Relaxed structures: Pd

Films of Pd with (111) faces were cut to different thicknesses. Each has the bulk's composition, and bare surfaces. The in-plane lattice was held at the bulk's, and all atoms relaxed.

The (111) surface of Pd (Fm-3m), 4.6 Å film, relaxed in PBE (GPAW):
2
Lattice="2.7864 0 0 -1.3932 2.4131 0 0 0 15.2765" pbc="T T F"
Pd 0 1.609 6.491
Pd 1.393 0.804 8.785

The (111) surface of Pd (Fm-3m), 18.2 Å film, relaxed in PBE (GPAW):
8
Lattice="2.7864 0 0 -1.3932 2.4131 0 0 0 28.9356" pbc="T T F"
Pd 0 1.609 6.497
Pd 1.393 0.804 8.784
Pd 0 0 11.054
Pd 0 1.609 13.331
Pd 1.393 0.804 15.605
Pd 0 0 17.881
Pd 0 1.609 20.152
Pd 1.393 0.804 22.439
